Monoclinic Cs2In3I2Br3 from first principles

Cs2In3I2Br3 was built from Cs2Tl3I5 (C2/m) by replacing 60% of the I by Br in an ordered pattern, then replacing Tl by In.

How was it computed?
Structure relaxed by HSE06 in the program VASP. Relaxed separately: r2SCAN (VASP) and the machine-learned potential SevenNet-0.

Computing times, on virtual CPUs of a shared Intel Xeon server
Method | k-points | One run
HSE06 (VASP) | 3×3×3 | 11 min on 16 CPUs
r2SCAN (VASP) | 5×5×5 | 3.7 min on 6 CPUs
LAK (VASP) | 5×5×5 | 14 min on 2 CPUs
DD-RSH-CAM (VASP) | 3×3×3 | 6.8 min on 16 CPUs
SevenNet-0 | n/a | under 1 s on 1 CPU
One run is the wall time to compute the 10-atom cell from scratch, at fixed geometry with those k-points, plus any analysis of its bands, orbitals and charges, which differs between methods. One run of DD-RSH-CAM (VASP) leaves out the run for its permittivity. Semilocal runs correct the energies, forces and stresses of HSE06 (VASP) for a coarse k-mesh, and a single run's time leaves them out.

Spin-orbit coupling is left out of the properties listed below, though the crystal holds I. The formation energy's elemental references include the Br2 molecule and the I2 molecule. The HSE06 k-mesh is coarse, which can put its gap about 0.05 eV off.

Where are the atoms?
The crystal is monoclinic, C2/m (No. 12), with a = 18.059 Å, b = 4.919 Å, c = 12.752 Å, β = 126.2°. Its sites are Br 2d (0, 1/2, 1/2), 4i (0.4056, 0, 0.0780); I 4i (0.2073, 0, 0.3090); Cs 4i (0.1614, 0, 0.7707); In 2a (0, 0, 0), 4i (0.6053, 0, 0.3688).

What is known of its stability?
At 0 K, SevenNet-0 finds it unstable, with imaginary vibration at the zone centre (down to 25i cm⁻¹).

What does the calculation predict?
Band gap (eV): HSE06 gives 2.76, r2SCAN gives 2.17
Formation energy (eV/atom): HSE06 gives −1.132, r2SCAN gives −1.228, SevenNet-0 gives −1.147
Volume per atom (Å³): HSE06 gives 45.71, r2SCAN gives 44.08, SevenNet-0 gives 46.24
Bulk modulus (GPa): SevenNet-0 gives 8

In HSE06 the gap is indirect. Local-orbital LDA in the program SIESTA disagrees on the volume per atom, giving 38.63 Å³. The hybrid DD-RSH-CAM in the program VASP disagrees on the band gap, giving 3.57 eV. MVS in the program VASP has no result, as it failed a test of convergence.